Relaxed structures: Pb2CdSnTe4

Films of Pb2CdSnTe4 with (11-20) faces were cut to different thicknesses. Each has the bulk's composition, and bare surfaces. The in-plane lattice was held at the bulk's, and all atoms relaxed.

The (11-20) surface of Pb2CdSnTe4 (R3m), 4.5 Å film, relaxed in HSE06:
16
Lattice="14.8677 0.0042 0 -1.3711 7.6928 0 0 0 15.2304" pbc="T T F"
Te 3.428 1.319 6.321
Te -0.669 4.325 6.321
Te 10.091 5.93 6.512
Te 5.961 7.526 6.583
Pb 8.77 2.943 6.66
Pb 12.913 1.197 6.77
Sn 4.646 4.7 6.764
Cd 0.728 6.693 7.515
Cd 1.414 2.846 7.716
Sn 5.332 0.854 8.467
Pb 12.227 5.044 8.46
Te 6.646 3.679 8.648
Pb 8.084 6.789 8.57
Te 10.777 2.084 8.718
Te 0.016 0.479 8.909
Te 2.743 5.165 8.909

The (11-20) surface of Pb2CdSnTe4 (R3m), 4.5 Å film, relaxed in PBEsol:
16
Lattice="14.6771 0.0001 0 -1.3557 7.6061 0 0 0 15.2304" pbc="T T F"
Te 3.388 1.368 6.317
Te -0.646 4.3 6.305
Te 9.981 5.862 6.451
Te 5.884 7.438 6.497
Pb 8.64 2.861 6.728
Pb 12.734 1.184 6.79
Sn 4.592 4.57 6.791
Cd 0.697 6.644 7.504
Cd 1.374 2.841 7.726
Sn 5.269 0.767 8.44
Pb 12.056 4.987 8.441
Pb 7.963 6.664 8.503
Te 6.562 3.635 8.734
Te 10.659 2.059 8.779
Te 0.032 0.497 8.925
Te 2.71 5.171 8.914

The (11-20) surface of Pb2CdSnTe4 (R3m), 4.5 Å film, relaxed in r2SCAN:
16
Lattice="14.9135 0.0083 0 -1.3733 7.7048 0 0 0 15.2304" pbc="T T F"
Te 3.426 1.276 6.307
Te -0.67 4.318 6.317
Te 10.116 5.948 6.527
Pb 8.814 2.977 6.623
Te 5.974 7.533 6.626
Sn 4.644 4.741 6.749
Pb 12.969 1.225 6.763
Cd 0.745 6.682 7.532
Cd 1.431 2.83 7.698
Sn 5.33 0.889 8.482
Pb 12.283 5.078 8.467
Te 6.661 3.68 8.605
Pb 8.128 6.83 8.608
Te 10.803 2.096 8.703
Te 0.017 0.466 8.914
Te 2.739 5.128 8.924

The (11-20) surface of Pb2CdSnTe4 (R3m), 6.7 Å film, relaxed in HSE06:
24
Lattice="14.8677 0.0042 0 -1.3711 7.6928 0 0 0 17.4609" pbc="T T F"
Te 10.101 5.754 6.392
Te 7.385 0.053 6.459
Pb 12.665 0.762 6.485
Te 3.019 1.446 6.546
Sn 4.951 5.181 6.49
Pb 8.773 3.054 6.644
Te -0.288 4.117 6.555
Cd 0.676 6.635 6.803
Te 14.574 0.268 8.73
Sn 5.028 0.798 8.73
Te 10.82 2.006 8.73
Cd 1.406 2.821 8.73
Te 6.648 3.777 8.73
Pb 12.48 4.891 8.73
Te 3.043 5.503 8.73
Pb 8.021 6.754 8.73
Cd 0.676 6.635 10.657
Pb 8.773 3.054 10.817
Te 3.019 1.446 10.915
Te -0.288 4.117 10.905
Te 7.385 0.053 11.002
Pb 12.665 0.762 10.976
Sn 4.951 5.181 10.971
Te 10.101 5.754 11.069

The (11-20) surface of Pb2CdSnTe4 (R3m), 6.7 Å film, relaxed in PBEsol:
24
Lattice="14.6771 0.0001 0 -1.3557 7.6061 0 0 0 17.4609" pbc="T T F"
Te 7.265 0.062 6.512
Pb 12.565 0.815 6.484
Sn 4.84 5.075 6.493
Te 9.989 5.695 6.455
Te 3.001 1.46 6.557
Te -0.292 4.035 6.572
Pb 8.641 2.992 6.662
Cd 0.654 6.566 6.887
Te 14.467 0.26 8.73
Sn 5.007 0.787 8.73
Te 10.711 1.966 8.73
Cd 1.411 2.795 8.73
Te 6.485 3.714 8.73
Pb 12.279 4.843 8.73
Te 2.927 5.443 8.73
Pb 7.942 6.658 8.73
Cd 0.654 6.566 10.574
Pb 8.641 2.992 10.799
Te 7.265 0.062 10.949
Te 3.001 1.46 10.904
Te -0.292 4.035 10.889
Pb 12.565 0.815 10.977
Sn 4.84 5.075 10.968
Te 9.989 5.695 11.006

The (11-20) surface of Pb2CdSnTe4 (R3m), 6.7 Å film, relaxed in r2SCAN:
24
Lattice="14.9135 0.0083 0 -1.3733 7.7048 0 0 0 17.4609" pbc="T T F"
Te 10.135 5.772 6.393
Te 7.398 0.045 6.459
Pb 12.714 0.781 6.481
Te 3.032 1.447 6.541
Te -0.291 4.127 6.547
Sn 4.962 5.176 6.484
Pb 8.803 3.072 6.626
Cd 0.684 6.645 6.837
Te 14.632 0.266 8.73
Sn 5.049 0.799 8.73
Te 10.848 2.009 8.73
Cd 1.414 2.826 8.73
Te 6.669 3.784 8.73
Pb 12.517 4.899 8.73
Te 3.038 5.515 8.73
Pb 8.045 6.769 8.73
Cd 0.684 6.645 10.624
Pb 8.803 3.072 10.834
Te 3.032 1.447 10.92
Te -0.291 4.127 10.914
Te 7.398 0.045 11.002
Pb 12.714 0.781 10.98
Sn 4.962 5.176 10.977
Te 10.135 5.772 11.068

The (11-20) surface of Pb2CdSnTe4 (R3m), 8.9 Å film, relaxed in HSE06:
32
Lattice="14.8677 0.0042 0 -1.3711 7.6928 0 0 0 19.6913" pbc="T T F"
Te 3.371 1.354 6.07
Te -0.623 4.331 6.067
Te 10.109 5.899 6.239
Te 5.97 7.544 6.261
Pb 12.836 1.067 6.536
Pb 8.763 2.947 6.517
Sn 4.733 4.797 6.565
Cd 0.692 6.701 7.088
Cd 1.414 2.892 7.421
Sn 5.297 0.772 8.23
Pb 12.273 5.028 8.294
Pb 8.063 6.736 8.328
Te 6.659 3.689 8.53
Te 0.012 0.448 8.631
Te 10.797 2.058 8.556
Te 2.739 5.309 8.623
Te 3.425 1.463 11.068
Te -0.674 4.294 11.06
Te 10.112 5.904 11.135
Te 5.973 7.536 11.161
Pb 12.958 1.181 11.397
Pb 8.749 2.89 11.363
Sn 4.612 4.619 11.462
Cd 0.728 6.738 12.27
Cd 1.377 2.855 12.603
Sn 5.419 0.95 13.126
Pb 12.151 4.914 13.155
Pb 8.078 6.794 13.175
Te 6.655 3.698 13.431
Te 10.795 2.052 13.452
Te 0.063 0.484 13.625
Te 2.685 5.201 13.621

The (11-20) surface of Pb2CdSnTe4 (R3m), 8.9 Å film, relaxed in PBEsol:
32
Lattice="14.6771 0.0001 0 -1.3557 7.6061 0 0 0 19.6913" pbc="T T F"
Te -0.579 4.271 6.149
Te 3.33 1.408 6.188
Te 9.991 5.82 6.246
Te 5.882 7.451 6.307
Pb 12.697 1.046 6.64
Pb 8.629 2.872 6.629
Sn 4.634 4.709 6.718
Cd 0.676 6.651 7.152
Cd 1.379 2.864 7.602
Sn 5.24 0.748 8.337
Pb 12.095 4.964 8.336
Pb 7.97 6.637 8.36
Te 10.675 2.025 8.669
Te 6.571 3.644 8.686
Te 0.047 0.426 8.755
Te 2.66 5.313 8.777
Te 3.337 1.509 10.914
Te -0.63 4.229 10.937
Te 9.997 5.828 11.022
Te 5.893 7.447 11.006
Pb 8.648 2.834 11.331
Pb 12.772 1.161 11.355
Sn 4.562 4.552 11.354
Cd 0.701 6.667 12.089
Cd 1.354 2.848 12.54
Sn 5.312 0.906 12.973
Pb 12.019 4.849 13.051
Pb 7.951 6.675 13.062
Te 10.669 2.017 13.446
Te 6.56 3.648 13.385
Te 0.098 0.468 13.542
Te 2.652 5.212 13.504

The (11-20) surface of Pb2CdSnTe4 (R3m), 8.9 Å film, relaxed in r2SCAN:
32
Lattice="14.9135 0.0083 0 -1.3733 7.7048 0 0 0 19.6913" pbc="T T F"
Te 3.356 1.346 6.09
Te -0.604 4.328 6.092
Te 10.139 5.916 6.229
Te 5.986 7.552 6.251
Pb 12.892 1.074 6.548
Pb 8.801 2.966 6.498
Sn 4.736 4.821 6.57
Cd 0.694 6.704 7.124
Cd 1.426 2.894 7.48
Sn 5.314 0.785 8.229
Pb 12.31 5.038 8.301
Pb 8.087 6.754 8.324
Te 6.682 3.694 8.518
Te 10.828 2.064 8.555
Te 0.013 0.437 8.667
Te 2.749 5.323 8.658
Te 3.435 1.471 11.033
Te -0.674 4.29 11.025
Te 10.141 5.916 11.136
Te 5.995 7.547 11.174
Pb 12.996 1.186 11.39
Pb 8.774 2.902 11.367
Sn 4.627 4.638 11.462
Cd 0.74 6.747 12.212
Cd 1.381 2.851 12.567
Sn 5.423 0.968 13.122
Pb 12.205 4.926 13.144
Pb 8.114 6.818 13.194
Te 6.673 3.7 13.44
Te 10.825 2.064 13.462
Te 0.083 0.475 13.599
Te 2.669 5.198 13.602

The (11-20) surface of Pb2CdSnTe4 (R3m), 11.2 Å film, relaxed in HSE06:
40
Lattice="14.8677 0.0042 0 -1.3711 7.6928 0 0 0 21.9218" pbc="T T F"
Te 10.119 5.876 6.183
Pb 8.852 3.1 6.331
Te 5.877 7.611 6.343
Te 3.213 1.367 6.357
Pb 12.696 0.946 6.464
Sn 4.709 4.988 6.544
Te -0.245 4.063 6.588
Cd 0.676 6.637 6.964
Sn 5.302 0.79 8.413
Cd 1.636 2.724 8.39
Te 6.726 3.723 8.378
Te 10.685 2.049 8.514
Pb 8.071 6.741 8.46
Te 14.658 0.257 8.615
Pb 12.351 4.926 8.56
Te 2.886 5.514 8.828
Te 7.453 0.006 10.961
Pb 12.742 0.858 10.961
Te 2.884 1.711 10.961
Pb 8.65 2.976 10.961
Te -0.562 4.291 10.961
Sn 4.905 5.051 10.961
Te 10.069 5.79 10.961
Cd 0.619 6.785 10.961
Te 2.886 5.514 13.094
Te 14.658 0.257 13.307
Te 10.685 2.049 13.407
Pb 12.351 4.926 13.362
Sn 5.302 0.79 13.509
Cd 1.636 2.724 13.532
Te 6.726 3.723 13.544
Pb 8.071 6.741 13.462
Cd 0.676 6.637 14.957
Te -0.245 4.063 15.334
Sn 4.709 4.988 15.377
Pb 12.696 0.946 15.458
Te 3.213 1.367 15.565
Pb 8.852 3.1 15.591
Te 5.877 7.611 15.579
Te 10.119 5.876 15.739

The (11-20) surface of Pb2CdSnTe4 (R3m), 11.2 Å film, relaxed in PBEsol:
40
Lattice="14.6771 0.0001 0 -1.3557 7.6061 0 0 0 21.9218" pbc="T T F"
Te 10.04 5.767 6.321
Pb 8.673 2.995 6.426
Te 5.8 7.537 6.423
Te 3.16 1.444 6.456
Pb 12.622 0.934 6.553
Te -0.274 4.025 6.581
Sn 4.611 4.913 6.615
Cd 0.67 6.595 7.01
Sn 5.194 0.794 8.542
Cd 1.534 2.758 8.481
Te 6.584 3.676 8.504
Pb 7.962 6.646 8.527
Te 10.581 2.009 8.562
Pb 12.181 4.857 8.594
Te 14.579 0.236 8.731
Te 2.763 5.483 8.868
Te 7.327 0.009 10.961
Pb 12.587 0.93 10.961
Te 2.985 1.694 10.961
Pb 8.581 2.939 10.961
Te -0.466 4.08 10.961
Sn 4.813 4.934 10.961
Te 9.965 5.723 10.961
Cd 0.616 6.675 10.961
Te 2.763 5.483 13.054
Te 14.579 0.236 13.191
Pb 12.181 4.857 13.327
Sn 5.194 0.794 13.38
Te 10.581 2.009 13.36
Cd 1.534 2.758 13.441
Te 6.584 3.676 13.418
Pb 7.962 6.646 13.395
Cd 0.67 6.595 14.912
Te -0.274 4.025 15.34
Sn 4.611 4.913 15.307
Pb 12.622 0.934 15.369
Te 3.16 1.444 15.466
Pb 8.673 2.995 15.496
Te 5.8 7.537 15.499
Te 10.04 5.767 15.601

The (11-20) surface of Pb2CdSnTe4 (R3m), 11.2 Å film, relaxed in r2SCAN:
40
Lattice="14.9135 0.0083 0 -1.3733 7.7048 0 0 0 21.9218" pbc="T T F"
Te 10.163 5.888 6.186
Pb 8.885 3.111 6.312
Te 5.894 7.619 6.334
Te 3.205 1.373 6.361
Pb 12.751 0.954 6.464
Sn 4.719 4.997 6.529
Te -0.244 4.074 6.574
Cd 0.681 6.647 6.982
Sn 5.313 0.8 8.402
Cd 1.627 2.737 8.411
Te 6.744 3.73 8.363
Te 10.717 2.053 8.507
Pb 8.094 6.755 8.461
Te 14.715 0.254 8.63
Pb 12.391 4.932 8.555
Te 2.892 5.53 8.826
Te 7.472 0.008 10.961
Pb 12.778 0.872 10.961
Te 2.915 1.708 10.961
Pb 8.668 2.989 10.961
Te -0.547 4.272 10.961
Sn 4.917 5.061 10.961
Te 10.099 5.8 10.961
Cd 0.635 6.784 10.961
Te 2.892 5.53 13.095
Te 14.715 0.254 13.292
Te 10.717 2.053 13.414
Pb 12.391 4.932 13.367
Sn 5.313 0.8 13.52
Cd 1.627 2.737 13.511
Pb 8.094 6.755 13.461
Te 6.744 3.73 13.559
Cd 0.681 6.647 14.94
Te -0.244 4.074 15.348
Sn 4.719 4.997 15.393
Pb 12.751 0.954 15.457
Te 3.205 1.373 15.561
Pb 8.885 3.111 15.61
Te 5.894 7.619 15.588
Te 10.163 5.888 15.736
